Relaxed structures: Zr2Au

In Zr2Au, every Zr atom was replaced by Ti, Nb or Ta. Each began in the structure of Zr2Au, and the atoms and the lattice relaxed within its symmetry.

Zr2Au (I4/mcm), relaxed in r2SCAN:
{"group": "I4/mcm", "cell": {"a": 6.797, "c": 5.508}, "sites": [["Au", "4a", 0, 0, 0.25], ["Zr", "8h", 0.1543, 0.3457, 0.5]]}

Zr2Au (I4/mcm), relaxed in PBEsol:
{"group": "I4/mcm", "cell": {"a": 6.754, "c": 5.407}, "sites": [["Au", "4a", 0, 0, 0.25], ["Zr", "8h", 0.154, 0.346, 0.5]]}

Ti2Au (I4/mcm), unstable to distortion according to a learned potential, relaxed in PBEsol:
{"group": "I4/mcm", "cell": {"a": 6.317, "c": 5.167}, "sites": [["Au", "4a", 0, 0, 0.25], ["Ti", "8h", 0.1487, 0.3513, 0]]}

Ta2Au (I4/mcm), relaxed in PBEsol:
{"group": "I4/mcm", "cell": {"a": 6.479, "c": 5.096}, "sites": [["Au", "4a", 0, 0, 0.25], ["Ta", "8h", 0.1491, 0.3509, 0.5]]}

Ta2Au (I4/mcm), held on the lattice of Zr2Au, relaxed in r2SCAN:
{"group": "I4/mcm", "cell": {"a": 6.798, "c": 5.505}, "sites": [["Au", "4a", 0, 0, 0.25], ["Ta", "8h", 0.1466, 0.3534, 0.5]]}

Ta2Au (I4/mcm), held on the lattice of Zr2Au, relaxed in PBEsol:
{"group": "I4/mcm", "cell": {"a": 6.754, "c": 5.407}, "sites": [["Au", "4a", 0, 0, 0.25], ["Ta", "8h", 0.1478, 0.3522, 0.5]]}
